Crystal record: PbTi2HfS6 (P4/mmm)

PbTi2HfS6 was modelled from PbTi2SnO6 (P4/mmm; itself made from PbTiO3 by substitution) by replacing O by S, then replacing Sn by Hf.

Method
We optimised the atoms and lattice with plane-wave PBE in GPAW, keeping the symmetry. We then ran r2SCAN (VASP) on the result. For comparison we relaxed it with the machine-learned potential PET-OMAD-S.

Computing times, on virtual CPUs of a shared server
Method | k-points | One run
PBE (GPAW) | 6×6×3 | 1.9 min on 2 CPUs
r2SCAN (VASP) | 6×6×3 | not given
PET-OMAD-S | n/a | under 1 s on 1 CPU
One run is the wall time to compute the 10-atom cell from scratch, at fixed geometry with those k-points, plus any analysis of its bands, orbitals and charges, which differs between methods.

A machine-learned potential finds that this structure, once disturbed, distorts and gains at least 381 meV per atom. The density of states is a broadened average over interpolated bands, and can be 20% or more from the value at the Fermi level itself. The formation energy's elemental references include the S8 molecule.

Structure
The crystal is tetragonal (P4/mmm). Its primitive cell in POSCAR format:
PbTi2HfS6
1.0
4.4867 0 0
0 4.4867 0
0 0 10.0283
S Ti Hf Pb
6 2 1 1
Direct
0.5 0 0.1767
0.5 0.5 0
0 0.5 0.1767
0.5 0 0.8233
0.5 0.5 0.5
0 0.5 0.8233
0.5 0.5 0.2638
0.5 0.5 0.7362
0 0 0
0 0 0.5

Stability
At 0 K, PET-OMAD-S finds it unstable, with imaginary vibration at the zone centre (down to 202i cm⁻¹).

Properties
Property | PBE | PET-OMAD-S | r2SCAN
Formation energy (eV/atom) | −0.739 | −0.820 | n/a
Volume per atom (Å³) | 20.19 | 19.37 | n/a
Density of states at E_F (states/eV per atom) | 0.58 | n/a | 0.47

It has no band gap in PBE.